Computed properties of AuCuAl2O4 (P-6m2)

AuCuAl2O4 was derived from InCuGa2O4 (P-6m2; itself made from CuGaO2 by substitution) by replacing Ga by Al, then replacing In by Au.

Method
The geometry is from PBE (our DFT code, 420 eV cutoff) under symmetry constraints. Single-point runs followed with the hybrid HSE06+D3(BJ)-ATM (our DFT code) and LAK (VASP). Values from the machine-learned potential SevenNet-l3i5 follow a separate relaxation.

Computing times, on virtual CPUs of a shared Intel Xeon (Granite Rapids) server
Method | k-points | One run
PBE (our DFT code) | 15×15×3 | 47 s on 1 CPU
LAK (VASP) | 15×15×3 | not given
HSE06+D3(BJ)-ATM (our DFT code) | 8×8×2 | 2.7 min on 1 CPU
SevenNet-l3i5 | n/a | under 1 s on 1 CPU
One run is the wall time to compute the 8-atom cell from scratch, at fixed geometry with those k-points, plus any analysis of its bands, orbitals and charges, which differs between methods.

Properties
Property | Method and value
Band gap (eV) | PBE gives 1.01, HSE06+D3(BJ)-ATM gives 2.16, LAK gives 1.51
Formation energy (eV/atom) | PBE gives −1.951, SevenNet-l3i5 gives −1.982
Volume per atom (Å³) | PBE gives 10.87, SevenNet-l3i5 gives 10.88
Bulk modulus (GPa) | SevenNet-l3i5 gives 171
Harmonic-mean electron mass (m_e) | PBE gives 0.656, LAK gives 0.729
Harmonic-mean hole mass (m_e) | PBE gives 0.50, LAK gives 0.58

In PBE the gap is indirect; the valence edge is mainly Au d.

Stability
At 0 K, SevenNet-l3i5 finds no imaginary vibration in a supercell of 32 atoms.

Structure
The crystal is hexagonal, P-6m2 (No. 187), with a = 2.910 Å, c = 11.866 Å. Its sites are O 2h (1/3, 2/3, 0.1802), 2i (2/3, 1/3, 0.3418); Cu 1f (2/3, 1/3, 1/2); Al 2g (0, 0, 0.2605); Au 1c (1/3, 2/3, 0). Al has 6 O at 1.93 to 1.94 Å.